Relaxed structures: Ti3CN2

Films of Ti3CN2 with (100) faces were cut to different thicknesses. Each has the bulk's composition, and bare surfaces. Indices refer to the conventional cell of the ordered crystal (P4/nmm). On the cubic axes of the simpler crystal in which C and N aren't told apart, (100) is of the type {110}. The in-plane lattice was held at the bulk's, and all atoms relaxed.

The (100) surface of Ti3CN2 (P4/nmm), 4.5 Å film, relaxed in r2SCAN:
18
Lattice="3.0126 0 0 0 12.8094 0 0 0 15.9917" pbc="T T F"
C 1.506 5.291 6.437
N 1.506 1.022 6.534
N 1.506 9.66 6.531
Ti 1.506 3.18 6.638
Ti 1.506 7.528 6.604
Ti 1.506 11.753 6.67
Ti 0 1.065 7.996
N 0 3.178 7.996
Ti 0 5.331 7.996
C 0 7.494 7.996
Ti 0 9.622 7.996
N 0 11.752 7.996
Ti 1.506 11.753 9.322
Ti 1.506 3.18 9.353
Ti 1.506 7.528 9.388
N 1.506 1.022 9.457
N 1.506 9.66 9.46
C 1.506 5.291 9.555

The (100) surface of Ti3CN2 (P4/nmm), 4.5 Å film, relaxed in PBEsol:
18
Lattice="2.9916 0 0 0 12.7178 0 0 0 15.9917" pbc="T T F"
N 1.496 1.029 6.527
C 1.496 5.264 6.453
N 1.496 9.581 6.529
Ti 1.496 3.127 6.648
Ti 1.496 7.488 6.607
Ti 1.496 11.669 6.672
Ti 0 1.047 7.996
N 0 3.153 7.996
Ti 0 5.293 7.996
C 0 7.444 7.996
Ti 0 9.562 7.996
N 0 11.667 7.996
Ti 1.496 3.127 9.344
Ti 1.496 11.669 9.319
Ti 1.496 7.488 9.385
N 1.496 1.029 9.464
C 1.496 5.264 9.539
N 1.496 9.581 9.462

The (100) surface of Ti3CN2 (P4/nmm), 6.0 Å film, relaxed in r2SCAN:
24
Lattice="3.0126 0 0 0 12.8094 0 0 0 17.4875" pbc="T T F"
N 1.506 1.004 6.544
C 1.506 5.309 6.465
Ti 1.506 7.488 6.619
N 1.506 9.685 6.551
Ti 1.506 3.242 6.655
Ti 1.506 11.704 6.71
Ti 0 1.074 7.841
N 0 3.183 7.939
Ti 0 5.333 7.89
C 0 7.485 7.922
Ti 0 9.599 7.932
N 0 11.746 7.975
N 1.506 1.063 9.512
N 1.506 9.626 9.548
Ti 1.506 3.21 9.556
C 1.506 5.324 9.565
Ti 1.506 7.476 9.597
Ti 1.506 11.735 9.647
Ti 0 1.105 10.777
Ti 0 9.568 10.833
N 0 3.124 10.936
Ti 0 5.321 10.869
N 0 11.805 10.944
C 0 7.501 11.023

The (100) surface of Ti3CN2 (P4/nmm), 6.0 Å film, relaxed in PBEsol:
24
Lattice="2.9916 0 0 0 12.7178 0 0 0 17.4875" pbc="T T F"
N 1.496 1.011 6.541
C 1.496 5.271 6.477
Ti 1.496 7.455 6.634
N 1.496 9.603 6.551
Ti 1.496 3.179 6.673
Ti 1.496 11.649 6.709
Ti 0 1.057 7.902
Ti 0 5.289 7.894
C 0 7.433 7.944
Ti 0 9.547 7.941
N 0 3.157 7.957
N 0 11.664 7.984
N 1.496 1.053 9.504
Ti 1.496 3.171 9.546
C 1.496 5.284 9.544
N 1.496 9.561 9.531
Ti 1.496 7.429 9.593
Ti 1.496 11.661 9.586
Ti 0 1.069 10.778
Ti 0 9.539 10.815
N 0 3.115 10.937
Ti 0 5.263 10.854
N 0 11.707 10.947
C 0 7.447 11.011

The (100) surface of Ti3CN2 (P4/nmm), 7.5 Å film, relaxed in r2SCAN:
30
Lattice="3.0126 0 0 0 12.8094 0 0 0 18.9834" pbc="T T F"
C 1.506 5.292 6.428
N 1.506 1.018 6.567
Ti 1.506 7.452 6.587
N 1.506 9.68 6.558
Ti 1.506 3.263 6.66
Ti 1.506 11.728 6.702
Ti 0 1.08 7.859
C 0 7.48 7.915
Ti 0 9.583 7.903
N 0 3.188 7.957
Ti 0 5.344 7.973
N 0 11.75 7.98
N 1.506 1.056 9.492
Ti 1.506 3.173 9.492
C 1.506 5.313 9.492
Ti 1.506 7.512 9.492
N 1.506 9.641 9.492
Ti 1.506 11.758 9.492
N 0 3.188 11.026
Ti 0 5.344 11.01
N 0 11.75 11.003
Ti 0 1.08 11.124
C 0 7.48 11.068
Ti 0 9.583 11.081
Ti 1.506 3.263 12.323
Ti 1.506 11.728 12.282
N 1.506 1.018 12.416
Ti 1.506 7.452 12.396
N 1.506 9.68 12.425
C 1.506 5.292 12.555

The (100) surface of Ti3CN2 (P4/nmm), 7.5 Å film, relaxed in PBEsol:
30
Lattice="2.9916 0 0 0 12.7178 0 0 0 18.9834" pbc="T T F"
C 1.496 5.258 6.443
N 1.496 1.016 6.576
Ti 1.496 7.42 6.605
N 1.496 9.6 6.567
Ti 1.496 3.212 6.681
Ti 1.496 11.65 6.718
Ti 0 1.068 7.89
C 0 7.427 7.933
Ti 0 9.523 7.924
N 0 3.166 7.973
Ti 0 5.303 7.977
N 0 11.664 7.994
N 1.496 1.05 9.492
Ti 1.496 3.148 9.492
C 1.496 5.28 9.492
Ti 1.496 7.461 9.492
N 1.496 9.566 9.492
Ti 1.496 11.671 9.492
N 0 3.166 11.01
Ti 0 5.303 11.006
N 0 11.664 10.989
Ti 0 1.068 11.094
C 0 7.427 11.05
Ti 0 9.523 11.059
Ti 1.496 3.212 12.302
Ti 1.496 11.65 12.265
N 1.496 1.016 12.408
Ti 1.496 7.42 12.379
N 1.496 9.6 12.416
C 1.496 5.258 12.54
